Relaxed structures: H2I3

In H2I3, one I atom in 18 (site 1 of 2) was replaced by S, Cl or Te. All runs used one cell of 30 atoms, in which the atoms and the lattice relaxed.

H2I3 (Fdd2), relaxed in rVV10:
{"group": "Fdd2", "cell": {"a": 2.961, "b": 27.11, "c": 15.927}, "sites": [["H", "16b", 0.0756, 0.0111, 0.0376], ["I", "8a", 0, 0, 0.8072], ["I", "16b", 0.104, 0.3894, 0.1393]]}

H2I3 (Fdd2), relaxed in r2SCAN+D3(BJ):
{"group": "Fdd2", "cell": {"a": 2.911, "b": 27.564, "c": 16.361}, "sites": [["H", "16b", 0.0692, 0.0113, 0.0379], ["I", "8a", 0, 0, 0.7961], ["I", "16b", 0.0918, 0.3842, 0.1446]]}

S substituting for I (site 1 of 2) in H2I3 (Fdd2), 1 in 18, relaxed in rVV10:
{"group": "C2", "cell": {"a": 8.863, "b": 16.898, "c": 12.958, "beta": 109.02}, "sites": [["H", "4c", 0.0088, 0.3993, 0.4736], ["H", "4c", 0.0301, 0.6601, 0.0282], ["H", "4c", 0.135, 0.1537, 0.9907], ["H", "4c", 0.1497, 0.88, 0.5054], ["H", "4c", 0.1693, 0.8753, 0.4536], ["H", "4c", 0.2025, 0.1491, 0.0433], ["I", "2b", 0, 0.6165, 0.5], ["I", "4c", 0.0297, 0.2551, 0.7267], ["I", "4c", 0.0739, 0.5122, 0.7862], ["I", "4c", 0.0818, 0.0061, 0.1991], ["I", "4c", 0.1231, 0.7548, 0.2517], ["I", "4c", 0.1696, 0.0891, 0.4977], ["I", "4c", 0.1939, 0.7791, 0.7261], ["I", "4c", 0.2065, 0.3574, 0.9948], ["I", "4c", 0.2447, 0.5294, 0.1833], ["S", "2a", 0, 0.8654, 0]]}

Te substituting for I (site 1 of 2) in H2I3 (Fdd2), 1 in 18, relaxed in rVV10:
{"group": "C2", "cell": {"a": 9.404, "b": 16.294, "c": 13.074, "beta": 109.93}, "sites": [["H", "4c", 0.005, 0.4157, 0.9727], ["H", "4c", 0.0334, 0.1162, 0.5259], ["H", "4c", 0.1591, 0.6184, 0.507], ["H", "4c", 0.2082, 0.8478, 0.0348], ["H", "4c", 0.2157, 0.6237, 0.5632], ["H", "4c", 0.2183, 0.8504, 0.9803], ["I", "2b", 0, 0.8661, 0.5], ["I", "4c", 0.0361, 0.4852, 0.2851], ["I", "4c", 0.0705, 0.2423, 0.1876], ["I", "4c", 0.0829, 0.7382, 0.7514], ["I", "4c", 0.1043, 0.9828, 0.1844], ["I", "4c", 0.1748, 0.3617, 0.5034], ["I", "4c", 0.1831, 0.9858, 0.7552], ["I", "4c", 0.1854, 0.6129, 0.9987], ["I", "4c", 0.2324, 0.7377, 0.2778], ["Te", "2a", 0, 0.1135, 0]]}
